Relaxed structures: GeO2

The crystal structure of GeO2 was changed from Pbcn to P3221, rutile, Pnnm or P3121. The composition was held, and the atoms and the lattice relaxed within each structure's symmetry.

GeO2 (Pbcn), relaxed in PBEsol (CP2K):
{"group": "Pbcn", "cell": {"a": 4.365, "b": 5.411, "c": 4.846}, "sites": [["Ge", "4c", 0, 0.1603, 0.75], ["O", "8d", 0.2344, 0.1093, 0.423]]}
